Relaxed structures: ScOsGe

One point defect at a time was put into ScOsGe: Os-on-Ge antisite (next to 6 Os and 3 Sc); Os vacancy; H interstitial. The perfect cell has 27 atoms. Its lattice was held, and the atoms relaxed.

A neutral Os-on-Ge antisite (next to 6 Os and 3 Sc) in ScOsGe (P-62m), 27-atom cell, relaxed in r2SCAN:
{"group": "R3m", "cell": {"a": 12.069, "c": 10.312}, "sites": [["Ge", "3a", 0, 0, 0.3463], ["Ge", "3a", 0, 0, 0.6518], ["Ge", "18c", 0.0007, 0.3383, 0.5004], ["Os", "3a", 0, 0, 0.9968], ["Os", "9b", 0.0833, 0.1666, 0.182], ["Os", "9b", 0.0836, 0.1672, 0.8168], ["Os", "9b", 0.0892, 0.1783, 0.4988], ["Sc", "9b", 0.1972, 0.3944, 0.0051], ["Sc", "9b", 0.1993, 0.3986, 0.3321], ["Sc", "9b", 0.204, 0.4079, 0.6661]]}

A neutral Os-on-Ge antisite (next to 6 Os and 3 Sc) in ScOsGe (P-62m), 27-atom cell, relaxed in PBEsol:
{"group": "R3m", "cell": {"a": 11.982, "c": 10.289}, "sites": [["Ge", "3a", 0, 0, 0.347], ["Ge", "3a", 0, 0, 0.6512], ["Ge", "18c", 0.0006, 0.3383, 0.5004], ["Os", "3a", 0, 0, 0.9976], ["Os", "9b", 0.0835, 0.167, 0.182], ["Os", "9b", 0.0837, 0.1673, 0.8167], ["Os", "9b", 0.0897, 0.1794, 0.4989], ["Sc", "9b", 0.1967, 0.3934, 0.0051], ["Sc", "9b", 0.1991, 0.3982, 0.3322], ["Sc", "9b", 0.2041, 0.4082, 0.6658]]}

A neutral Os vacancy in ScOsGe (P-62m), 27-atom cell, relaxed in r2SCAN:
26
Lattice="-3.484 -6.0345 3.4373 6.968 0 3.4373 -3.484 6.0345 3.4373" pbc="T T T"
Ge -0.098 0.169 0.137
Os -0.899 -1.573 1.709
Os 1.812 -0.008 1.709
Ge -0.097 0.169 3.287
Sc -2.078 -3.605 3.443
Sc 1.355 -2.347 3.428
Sc -2.812 0 3.413
Sc 4.161 -0.002 3.443
Sc 1.406 2.435 3.413
Sc -2.11 3.654 3.427
Ge 0.03 -4.031 5.144
Ge -3.463 -1.964 5.145
Ge 3.476 -2.042 5.144
Os -0.844 -1.546 5.091
Os 1.761 -0.042 5.091
Ge 3.432 2.017 5.145
Os -5.188 -0.001 5.235
Os -0.859 1.487 5.219
Ge -3.44 1.985 5.168
Ge 0.001 3.972 5.168
Os 2.595 4.493 5.235
Sc 1.436 -2.488 6.898
Ge 0.048 -0.083 6.895
Sc -2.73 -0.027 6.888
Sc 1.388 2.351 6.888
Os -0.875 1.516 8.542

A neutral Os vacancy in ScOsGe (P-62m), 27-atom cell, relaxed in PBEsol:
26
Lattice="-3.4588 -5.9908 3.4295 6.9175 0 3.4295 -3.4588 5.9908 3.4295" pbc="T T T"
Ge -0.113 0.196 0.162
Os -0.893 -1.57 1.705
Os 1.806 -0.012 1.705
Ge -0.116 0.202 3.251
Sc -2.06 -3.565 3.428
Sc 1.346 -2.331 3.412
Sc -2.814 -0.012 3.408
Sc 4.117 0.002 3.428
Sc 1.418 2.431 3.408
Sc -2.091 3.621 3.433
Ge 0.029 -3.998 5.123
Ge -3.44 -1.956 5.14
Ge 3.447 -2.024 5.123
Os -0.836 -1.528 5.051
Os 1.741 -0.04 5.051
Ge 3.414 2.001 5.14
Os -0.852 1.475 5.213
Ge -3.419 1.961 5.159
Ge 0.011 3.942 5.159
Os -5.157 -0.009 5.255
Os 2.587 4.462 5.255
Sc 1.433 -2.483 6.878
Ge 0.06 -0.103 6.88
Sc -2.704 -0.032 6.876
Sc 1.38 2.326 6.876
Os -0.868 1.503 8.516

A neutral H interstitial in ScOsGe (P-62m), 27-atom cell, relaxed in r2SCAN:
28
Lattice="-3.484 -6.0345 3.4373 6.968 0 3.4373 -3.484 6.0345 3.4373" pbc="T T T"
Os -0.911 -1.54 1.731
Os 1.757 -0.001 1.739
Os -0.91 1.532 1.742
Sc -2.088 -3.614 3.437
Sc 1.384 -2.436 3.437
Sc -2.817 -0.004 3.437
Sc 4.143 -0.016 3.442
Sc 1.38 2.421 3.439
Sc -2.084 3.576 3.436
Ge -3.456 5.967 3.439
Ge -0.014 -0.017 3.45
Os 2.572 -4.501 5.148
Ge -3.504 -2.013 5.148
Os -0.904 1.532 5.141
Os 2.572 4.503 5.141
Ge -0.025 -4.027 5.157
Ge 3.461 -2.017 5.164
Os -0.912 -1.546 5.157
Os 1.76 -0.003 5.16
Ge -3.504 2.009 5.151
Ge 3.454 2.011 5.16
Ge -0.021 4.022 5.155
H 2.227 -4.233 6.882
Sc 1.346 -2.371 6.875
Sc -2.828 -0.001 6.87
Ge -0.034 0.013 6.858
Sc 1.377 2.43 6.873
Os 1.751 0.003 8.568

A neutral H interstitial in ScOsGe (P-62m), 27-atom cell, relaxed in PBEsol:
28
Lattice="-3.4588 -5.9908 3.4295 6.9175 0 3.4295 -3.4588 5.9908 3.4295" pbc="T T T"
Os -0.902 -1.53 1.726
Os 1.752 0 1.74
Os -0.902 1.523 1.742
Sc -2.068 -3.583 3.428
Sc 1.381 -2.424 3.429
Sc -2.799 -0.002 3.429
Ge -0.01 -0.019 3.445
Sc 4.111 -0.016 3.436
Sc 1.377 2.41 3.431
Sc -2.066 3.552 3.428
Ge -3.426 5.934 3.432
Os 2.555 -4.465 5.135
Ge -0.022 -3.997 5.145
Ge -3.477 -2 5.135
Os -0.905 -1.539 5.146
Os 1.756 -0.002 5.149
Os -0.897 1.529 5.127
Ge -3.475 1.997 5.139
Ge 3.433 1.999 5.149
Ge -0.017 3.995 5.143
Os 2.556 4.469 5.13
Ge 3.439 -2.003 5.155
Ge -0.033 0.014 6.84
H 2.124 -4.248 6.868
Sc 1.343 -2.355 6.859
Sc -2.813 0 6.853
Sc 1.375 2.42 6.857
Os 1.745 0.005 8.542
